Pd6TeS5 (R32)

Pd6TeS5 was modelled from PdTe (P63/mmc) by replacing 83.3% of the Te by S in an ordered pattern.

The geometry is from r2SCAN (our DFT code, 500 eV cutoff) under symmetry constraints. Values from the hybrid HSE06 (our DFT code), PBEsol (our DFT code) and the machine-learned potential PET-OMAD-S follow a separate relaxation.

Computing times, on virtual CPUs of a shared AMD EPYC server
Method | k-points | One run
r2SCAN (our DFT code) | 5×5×5 | 66 s on 1 CPU
r2SCAN (VASP) | 5×5×5 | not given
PBEsol (our DFT code) | 5×5×5 | 50 s on 1 CPU
MS-PBEl (VASP) | 5×5×5 | not given
HSE06 (our DFT code) | 5×5×5 | 2 min on 6 CPUs
PET-OMAD-S | n/a | under 1 s on 1 CPU
One run is the wall time to compute the 12-atom cell from scratch, at fixed geometry with those k-points, plus any analysis of its bands, orbitals and charges, which differs between methods.

A machine-learned potential finds that this structure, once disturbed, distorts and gains at least 33 meV per atom. The formation energy's elemental references include the S8 molecule. HSE06 tends to make a metal's bands too wide and its moments too large, so a GGA is often nearer to measurement. The density of states is a broadened average over interpolated bands, and can be 20% or more from the value at the Fermi level itself.

{"space_group": "R32 (No. 155, hexagonal axes)", "abc_angstrom": [6.44, 6.44, 17.289], "angles": [90, 90, 120], "sites": [["Pd", "18f", 0.3555, 0.0161, 0.0847], ["S", "9e", 0, 0.6529, 0.5], ["S", "6c", 0, 0, 0.3464], ["Te", "3a", 0, 0, 0]]}

Formation energy (eV/atom): r2SCAN gives −0.254, HSE06 gives −0.225, PBEsol gives −0.258, PET-OMAD-S gives −0.246
Volume per atom (Å³): r2SCAN gives 17.25, HSE06 gives 17.11, PBEsol gives 16.66, PET-OMAD-S gives 16.65
Density of states within 0.4 eV of E_F (states/eV per atom): r2SCAN gives 0.56, HSE06 gives 0.45, PBEsol gives 0.56

It has no band gap in r2SCAN, and the states at the Fermi level are mainly Pd d and S p. It has none in HSE06 either.

At 0 K, PET-OMAD-S finds it unstable against strain.